Computed properties of NbTiC (P4/nmm)

NbTiC was built from NbWC (P4/nmm; itself made from NbCrN by substitution) by replacing W by Ti.

How was it computed?
r2SCAN: meta-GGA DFT (our DFT code), gave the structure
PBEsol: plane-wave DFT (our DFT code), relaxed for itself

Computing times, on virtual CPUs of a shared AMD EPYC server
Method | k-points | One run
r2SCAN (our DFT code) | 11×11×5 | 31 s on 1 CPU
PBEsol (our DFT code) | 11×11×5 | 20 s on 1 CPU
mBEEF (VASP) | 11×11×5 | not given
rSCAN (VASP) | 11×11×5 | not given
HSE06 (our DFT code) | 9×9×4 | 41 s on 2 CPUs
HISS (our DFT code) | 9×9×4 | 44 s on 2 CPUs
PBEsol+DMFT (w2dynamics) | 16×16×6 | not given
One run is the wall time to compute the 6-atom cell from scratch, at fixed geometry with those k-points, plus any analysis of its bands, orbitals and charges, which differs between methods. DMFT's k-points and times are for primitive cells, which can have fewer atoms, and one run covers its bands and all the iterations of its loop.

The formation energy's elemental references include diamond-cubic C. The plasma energy is the unscreened one, from the bands' slopes on the Fermi surface, which was sampled on a fine grid of its own, and not on the k-mesh. It is not the plasmon's energy, which is shifted by transitions between bands. Among metals that have been measured, Drude fits to optical data mostly come within 10% of such values for simple and noble metals. They are up to about 40% lower for transition metals and their compounds, and lower still for strongly correlated ones. The mean over directions is a root mean square, and can be far from the value in any one direction: here the values in the basal plane and along c differ by a factor of up to 3.1. The resistivity is only the part that phonons cause in a perfect, ordered crystal, by the Boltzmann equation with harmonic phonons and no thermal expansion. In tests, half of 74 compounds measured 1.1 to 2 times r2SCAN's value, or 1.2 to 2.1 times PBEsol's, in part from their defects. A quarter measured more, carbides often several times as much, and a few about a third less than was computed. The mean over directions is the inverse of the mean conductivity, and is near a polycrystal's value.

What does the calculation predict?
Method | Formation energy (eV/atom) | Volume per atom (Å³) | Resistivity from phonons at 300 K (mean over directions), in μΩ cm | Drude plasma energy (mean over directions), in eV
r2SCAN | −0.577 | 13.59 | 40.3 | 4.54
PBEsol | −0.518 | 13.29 | 36.8 | 4.39

It has no band gap in r2SCAN, and the states at the Fermi level are mainly Ti d and Nb d. It has none in HSE06 or HISS either. Dynamical mean-field theory (PBEsol+DMFT in w2dynamics; U = 3 eV and J = 0.48 eV on Nb d; U = 3.7 eV and J = 0.57 eV on Ti d) describes the paramagnet at 600 K. Such results depend on U and J. The paramagnet is a Fermi liquid. It has a mass enhancement of 1.2 and no large unscreened d moment.

What is known of its stability?
At 0 K, r2SCAN finds no imaginary vibration in a supercell of 192 atoms.

Where are the atoms?
The crystal is tetragonal (P4/nmm). Its primitive cell in POSCAR format:
NbTiC
1.0
3.1546 0 0
0 3.1546 0
0 0 8.1911
C Nb Ti
2 2 2
Direct
0 0.5 0.1391
0.5 0 0.8609
0.5 0 0.127
0 0.5 0.873
0 0.5 0.3974
0.5 0 0.6026